Relaxed structures: TiPb2S6

Biaxial strain was applied to TiPb2S6 in the (0001) plane. Positive strain is tensile. The atoms and the rest of the lattice relaxed, so that the only stress is the imposed one.

TiPb2S6 (P-3m1), -1.5% biaxial strain in the (0001) plane, relaxed in PBE+D3(BJ) (VASP):
{"group": "P-3m1", "cell": {"a": 3.628, "c": 17.069}, "sites": [["Pb", "2c", 0, 0, 0.1712], ["S", "2d", "1/3", "2/3", 0.0764], ["S", "2d", "1/3", "2/3", 0.4231], ["S", "2d", "1/3", "2/3", 0.7343], ["Ti", "1b", 0, 0, 0.5]]}

TiPb2S6 (P-3m1), -0.75% biaxial strain in the (0001) plane, relaxed in PBE+D3(BJ) (VASP):
{"group": "P-3m1", "cell": {"a": 3.656, "c": 16.953}, "sites": [["Pb", "2c", 0, 0, 0.1708], ["S", "2d", "1/3", "2/3", 0.0759], ["S", "2d", "1/3", "2/3", 0.4233], ["S", "2d", "1/3", "2/3", 0.7346], ["Ti", "1b", 0, 0, 0.5]]}

TiPb2S6 (P-3m1), +0.75% biaxial strain in the (0001) plane, relaxed in PBE+D3(BJ) (VASP):
{"group": "P-3m1", "cell": {"a": 3.711, "c": 16.685}, "sites": [["Pb", "2c", 0, 0, 0.1696], ["S", "2d", "1/3", "2/3", 0.0742], ["S", "2d", "1/3", "2/3", 0.4238], ["S", "2d", "1/3", "2/3", 0.7355], ["Ti", "1b", 0, 0, 0.5]]}

TiPb2S6 (P-3m1), +1.5% biaxial strain in the (0001) plane, relaxed in PBE+D3(BJ) (VASP):
{"group": "P-3m1", "cell": {"a": 3.738, "c": 16.533}, "sites": [["Pb", "2c", 0, 0, 0.1687], ["S", "2d", "1/3", "2/3", 0.073], ["S", "2d", "1/3", "2/3", 0.4239], ["S", "2d", "1/3", "2/3", 0.7362], ["Ti", "1b", 0, 0, 0.5]]}

TiPb2S6 (P-3m1), +1.5% biaxial strain in the (0001) plane, other dimensions held, relaxed in PBE+D3(BJ) (VASP):
{"group": "P-3m1", "cell": {"a": 3.738, "c": 16.819}, "sites": [["Pb", "2c", 0, 0, 0.1695], ["S", "2d", "1/3", "2/3", 0.0753], ["S", "2d", "1/3", "2/3", 0.425], ["S", "2d", "1/3", "2/3", 0.7368], ["Ti", "1b", 0, 0, 0.5]]}
